Relaxed structures: Ba3LaZn4

In Ba3LaZn4, every La atom was replaced by Y or Nd. Each began in the structure of Ba3LaZn4, and the atoms and the lattice relaxed within its symmetry.

Ba3LaZn4 (P4/mmm), relaxed in PBEsol (VASP):
{"group": "P4/mmm", "cell": {"a": 3.904, "c": 15.672}, "sites": [["Ba", "1a", 0, 0, 0], ["Ba", "2g", 0, 0, 0.2591], ["La", "1b", 0, 0, 0.5], ["Zn", "2h", 0.5, 0.5, 0.1269], ["Zn", "2h", 0.5, 0.5, 0.3985]]}

Ba3YZn4 (P4/mmm), relaxed in r2SCAN (VASP):
{"group": "P4/mmm", "cell": {"a": 3.907, "c": 15.908}, "sites": [["Ba", "1a", 0, 0, 0], ["Ba", "2g", 0, 0, 0.2653], ["Y", "1b", 0, 0, 0.5], ["Zn", "2h", 0.5, 0.5, 0.1289], ["Zn", "2h", 0.5, 0.5, 0.4119]]}
